Relaxed structures: La2Sn5

One point defect at a time was put into La2Sn5: Sn vacancy (site 2 of 6); La vacancy (10-fold site); N interstitial. The perfect cell has 28 atoms. Its lattice was held, and the atoms relaxed.

La2Sn5 (P2/m), relaxed in r2SCAN:
{"group": "P2/m", "cell": {"a": 4.634, "b": 4.718, "c": 18.419, "beta": 97.23}, "sites": [["La", "2m", 0.2991, 0, 0.5975], ["La", "2m", 0.4319, 0, 0.8657], ["Sn", "1a", 0, 0, 0], ["Sn", "1e", 0.5, 0.5, 0], ["Sn", "2m", 0.136, 0, 0.2714], ["Sn", "2n", 0.0743, 0.5, 0.1469], ["Sn", "2n", 0.2234, 0.5, 0.4471], ["Sn", "2n", 0.3631, 0.5, 0.7277]]}

A neutral Sn vacancy (site 2 of 6) in La2Sn5 (P2/m), 28-atom cell, relaxed in r2SCAN:
{"group": "C2/m", "cell": {"a": 9.268, "b": 9.435, "c": 18.419, "beta": 97.23}, "sites": [["La", "8j", 0.0337, 0.248, 0.1345], ["La", "8j", 0.0996, 0.2484, 0.3999], ["Sn", "2a", 0, 0, 0], ["Sn", "4e", 0.25, 0.25, 0], ["Sn", "4i", 0.0686, 0, 0.2675], ["Sn", "4i", 0.0689, 0.5, 0.27], ["Sn", "4i", 0.1381, 0.5, 0.5526], ["Sn", "4i", 0.1387, 0, 0.553], ["Sn", "4i", 0.2132, 0.5, 0.8648], ["Sn", "4i", 0.2191, 0, 0.865], ["Sn", "8j", 0.1832, 0.2499, 0.7322]]}

A neutral Sn vacancy (site 2 of 6) in La2Sn5 (P2/m), 28-atom cell, relaxed in PBEsol:
{"group": "C2/m", "cell": {"a": 9.217, "b": 9.367, "c": 17.76, "beta": 97.45}, "sites": [["La", "8j", 0.0345, 0.2479, 0.1377], ["La", "8j", 0.1008, 0.2482, 0.4046], ["Sn", "2a", 0, 0, 0], ["Sn", "4e", 0.25, 0.25, 0], ["Sn", "4i", 0.0684, 0, 0.2721], ["Sn", "4i", 0.0686, 0.5, 0.2745], ["Sn", "4i", 0.139, 0.5, 0.5585], ["Sn", "4i", 0.141, 0, 0.5595], ["Sn", "4i", 0.213, 0.5, 0.8633], ["Sn", "4i", 0.2182, 0, 0.8628], ["Sn", "8j", 0.1819, 0.2498, 0.727]]}

A neutral La vacancy (10-fold site) in La2Sn5 (P2/m), 28-atom cell, relaxed in r2SCAN:
27
Lattice="-4.634 0 4.7176 4.634 0 4.7176 2.317 18.2724 0" pbc="T T T"
Sn 0.003 2.714 2.356
Sn 2.322 5.044 2.362
Sn -0.009 8.285 2.392
Sn 2.306 10.2 2.369
Sn 2.32 15.451 2.363
Sn 4.634 18.267 2.379
Sn 0 13.165 2.46
Sn 4.614 0.012 4.718
La -2.314 2.476 4.718
La 2.316 2.506 4.718
Sn -0.001 5.04 4.718
Sn 4.631 5.017 4.718
La -2.351 7.451 4.718
La 2.339 7.457 4.718
La 4.627 10.923 4.718
Sn -2.164 13.083 4.718
Sn 2.194 13.123 4.718
La 0 15.84 4.718
La 4.642 15.787 4.718
Sn 2.341 18.27 4.718
Sn -0.009 8.285 7.044
Sn 0 13.165 6.975
Sn 0.003 2.714 7.079
Sn 2.322 5.044 7.073
Sn 2.306 10.2 7.066
Sn 2.32 15.451 7.072
Sn 4.634 18.267 7.056

A neutral La vacancy (10-fold site) in La2Sn5 (P2/m), 28-atom cell, relaxed in PBEsol:
27
Lattice="-4.6084 0 4.6835 4.6084 0 4.6835 2.3042 17.6099 0" pbc="T T T"
Sn 0 2.547 2.34
Sn 2.309 4.924 2.345
Sn 2.308 14.984 2.341
Sn -0.006 7.867 2.356
Sn 2.289 9.954 2.358
Sn 0.002 12.61 2.439
Sn 4.607 17.586 2.352
La -2.306 2.425 4.684
La 2.306 2.447 4.684
Sn 0.001 4.906 4.684
Sn 4.605 4.903 4.684
La -2.312 7.251 4.684
La 2.309 7.256 4.684
La 4.604 10.469 4.684
Sn -2.186 12.571 4.684
Sn 2.214 12.605 4.684
La 0.004 15.173 4.684
La 4.612 15.166 4.684
Sn 2.316 17.594 4.684
Sn 6.901 17.594 4.684
Sn 0.002 12.61 6.928
Sn 0 2.547 7.027
Sn 2.309 4.924 7.022
Sn -0.006 7.867 7.011
Sn 2.289 9.954 7.009
Sn 2.308 14.984 7.026
Sn 4.607 17.586 7.015

A neutral N interstitial in La2Sn5 (P2/m), 28-atom cell, relaxed in r2SCAN:
29
Lattice="-4.634 0 4.7176 4.634 0 4.7176 2.317 18.2724 0" pbc="T T T"
Sn 2.142 10.168 2.307
Sn -0.078 13.223 2.339
Sn -0.087 2.643 2.395
Sn 2.306 4.931 2.411
Sn 2.245 15.578 2.392
Sn 4.566 18.192 2.383
Sn -0.078 8.165 2.745
N 4.554 8.387 4.252
Sn -0.081 4.985 4.546
La 4.552 10.766 4.605
Sn 4.554 4.761 4.684
La -0.091 15.765 4.73
Sn 2.232 18.188 4.692
Sn 6.873 18.225 4.736
La -2.378 2.339 4.773
La 2.214 2.338 4.762
La -2.692 7.426 4.794
La 2.536 7.425 4.799
La -0.082 10.946 4.751
Sn -2.42 13.284 4.77
Sn 2.258 13.286 4.771
La 4.564 15.782 4.754
Sn -0.08 8.186 6.846
Sn 2.33 10.169 7.025
Sn -0.077 2.603 7.119
Sn 2.164 4.929 7.124
Sn -0.07 13.297 7.102
Sn 2.23 15.584 7.091
Sn 4.548 18.213 7.11

A neutral N interstitial in La2Sn5 (P2/m), 28-atom cell, relaxed in PBEsol:
29
Lattice="-4.6084 0 4.6835 4.6084 0 4.6835 2.3042 17.6099 0" pbc="T T T"
Sn 2.133 9.89 2.301
Sn -0.08 12.702 2.34
Sn -0.085 2.439 2.376
Sn 2.346 4.807 2.38
Sn 2.232 15.074 2.367
Sn 4.55 17.547 2.368
Sn -0.077 7.737 2.672
N 4.53 8.074 4.197
Sn -0.081 4.855 4.519
La 4.529 10.399 4.576
La -2.354 2.312 4.734
La 2.193 2.316 4.725
La -2.649 7.178 4.735
La 2.496 7.177 4.739
La -0.082 10.474 4.723
Sn -2.385 12.761 4.724
Sn 2.228 12.759 4.725
La -0.088 15.176 4.688
La 4.538 15.174 4.711
Sn 2.224 17.539 4.683
Sn 6.831 17.579 4.735
Sn 4.53 4.63 4.796
Sn -0.077 7.758 6.769
Sn 2.317 9.892 6.982
Sn -0.073 12.779 7.026
Sn 2.219 15.07 7.033
Sn -0.078 2.442 7.086
Sn 2.093 4.807 7.059
Sn 4.509 17.565 7.055
